Relaxed structures: GaAl3Sb4

In GaAl3Sb4, one Sb atom in 16 (next to 2 Al and 2 Ga) was replaced by Si, Ge or Sn. All runs used one cell of 32 atoms, in which the atoms and the lattice relaxed.

GaAl3Sb4 (P-4m2), relaxed in LDA (VASP):
{"group": "P-4m2", "cell": {"a": 4.328, "c": 12.198}, "sites": [["Al", "1d", 0, 0, 0.5], ["Al", "2f", 0.5, 0.5, 0.2485], ["Ga", "1a", 0, 0, 0], ["Sb", "2g", 0, 0.5, 0.1231], ["Sb", "2g", 0, 0.5, 0.6257]]}

Si substituting for Sb (next to 2 Al and 2 Ga) in GaAl3Sb4 (P-4m2), 1 in 16, relaxed in LDA (VASP):
32
Lattice="0 8.5813 0 -8.5713 0 0 4.2857 4.2907 12.223" pbc="T T T"
Ga 0 0.165 0.138
Ga 0 4.125 0.138
Sb -4.286 2.145 1.538
Si 0 2.145 1.501
Sb -4.286 6.436 1.502
Sb 0 6.436 1.457
Al -6.577 2.145 2.92
Al -1.994 2.145 2.92
Al -6.453 6.436 3.037
Al -2.118 6.436 3.037
Sb -6.439 4.256 4.539
Sb -2.132 4.256 4.539
Sb -6.439 8.615 4.539
Sb -2.132 8.615 4.539
Al -4.286 4.277 6.077
Al 0 4.284 6.106
Al -4.286 8.595 6.077
Al 0 8.588 6.106
Sb -4.286 6.436 7.617
Sb 0 6.436 7.645
Sb -4.286 10.727 7.647
Sb 0 10.727 7.678
Al -2.148 6.436 9.188
Al 2.148 6.436 9.188
Al -2.157 10.727 9.22
Al 2.157 10.727 9.22
Sb -2.182 4.302 10.754
Sb 2.182 4.302 10.754
Sb -2.182 8.57 10.754
Sb 2.182 8.57 10.754
Ga 0 4.312 12.221
Ga 0 8.56 12.221

Ge substituting for Sb (next to 2 Al and 2 Ga) in GaAl3Sb4 (P-4m2), 1 in 16, relaxed in LDA (VASP):
32
Lattice="0 8.5882 0 -8.5812 0 0 4.2906 4.2941 12.231" pbc="T T T"
Ga -4.291 0.018 -0.001
Ga -4.291 4.276 -0.001
Ga 0 0.149 0.119
Ga 0 4.145 0.119
Sb -4.291 2.147 1.534
Ge 0 2.147 1.516
Sb -4.291 6.441 1.503
Sb 0 6.441 1.462
Al -6.567 2.147 2.938
Al -2.014 2.147 2.938
Al -6.458 6.441 3.036
Al -2.123 6.441 3.036
Sb -6.442 4.266 4.547
Sb -2.139 4.266 4.547
Sb -6.442 8.617 4.547
Sb -2.139 8.617 4.547
Al -4.291 4.284 6.089
Al 0 4.29 6.107
Al -4.291 8.598 6.089
Al 0 8.593 6.107
Sb -4.291 6.441 7.633
Sb 0 6.441 7.648
Sb -4.291 10.735 7.653
Sb 0 10.735 7.673
Al -2.146 6.441 9.196
Al 2.146 6.441 9.196
Al -2.155 10.735 9.218
Al 2.155 10.735 9.218
Sb -2.178 4.302 10.755
Sb 2.178 4.302 10.755
Sb -2.178 8.58 10.755
Sb 2.178 8.58 10.755

Sn substituting for Sb (next to 2 Al and 2 Ga) in GaAl3Sb4 (P-4m2), 1 in 16, relaxed in LDA (VASP):
32
Lattice="0 8.6342 0 -8.6065 0 0 4.3032 4.3171 12.298" pbc="T T T"
Ga 0 0.045 0.014
Ga -4.303 4.318 0.002
Ga 0 4.272 0.014
Ga -4.303 8.633 0.002
Sb -4.303 2.159 1.512
Sn 0 2.159 1.516
Sb -4.303 6.476 1.512
Sb 0 6.476 1.478
Al -6.466 6.476 3.041
Al -2.14 6.476 3.041
Al -6.475 2.159 3.076
Al -2.132 2.159 3.076
Sb -6.438 4.327 4.603
Sb -2.169 4.327 4.603
Sb -6.438 8.624 4.603
Sb -2.169 8.624 4.603
Al 0 4.329 6.131
Al 0 8.622 6.131
Al -4.303 4.337 6.174
Al -4.303 8.614 6.174
Sb -4.303 6.476 7.738
Sb 0 6.476 7.692
Sb -4.303 10.793 7.692
Sb 0 10.793 7.653
Al -2.134 10.793 9.22
Al 2.134 10.793 9.22
Al -2.136 6.476 9.263
Al 2.136 6.476 9.263
Sb -2.154 4.301 10.781
Sb 2.154 4.301 10.781
Sb -2.154 8.651 10.781
Sb 2.154 8.651 10.781
